Tetragonal Mg4Y5Zn from first principles

The starting structure is a calculated one from the Alexandria database (agm003640087).

Method
Our DFT code relaxed the cell in r2SCAN, with our DFT code's soft PAW datasets, plane waves to 500 eV, Gaussian smearing of 0.1 eV. A copy was also relaxed with PBEsol (our DFT code), the machine-learned potential SevenNet-0 and the hybrid HSE06 (our DFT code).

Computing times, on virtual CPUs of a shared AMD EPYC server
Method | k-points | One run
r2SCAN (our DFT code) | 8×8×2 | 54 s on 1 CPU
r2SCAN (VASP) | 8×8×2 | not given
PBEsol (our DFT code) | 8×8×2 | 36 s on 1 CPU
TM (VASP) | 8×8×2 | not given
r2SCAN+SOC (our DFT code) | 8×8×2 | 48 s on 2 CPUs
HSE06 (our DFT code) | 8×8×2 | 53 s on 6 CPUs
SevenNet-0 | n/a | under 1 s on 1 CPU
One run is the wall time to compute the 10-atom cell from scratch, at fixed geometry with those k-points, plus any analysis of its bands, orbitals and charges, which differs between methods.

HSE06 tends to make a metal's bands too wide and its moments too large, so a GGA is often nearer to measurement. The density of states is a broadened average over interpolated bands, and can be 20% or more from the value at the Fermi level itself.

Structure
Tetragonal, P4/mmm (No. 123), with a = 3.730 Å, c = 19.171 Å
Mg 2h (1/2, 1/2, 0.1026), 2h (1/2, 1/2, 0.3070)
Zn 1d (1/2, 1/2, 1/2)
Y 1a (0, 0, 0), 2g (0, 0, 0.2051), 2g (0, 0, 0.4121)

Properties
Property | r2SCAN | PBEsol | SevenNet-0 | HSE06
Formation energy (eV/atom) | −0.176 | −0.146 | −0.160 | −0.189
Bulk modulus (GPa) | n/a | 47 | 47 | 46
Density of states within 0.4 eV of E_F (states/eV per atom) | 0.94 | 1.02 | n/a | 0.80
Shear modulus (GPa) | n/a | 24 | 16 | 29

Stability
At 0 K, PBEsol finds no imaginary vibration at the zone centre.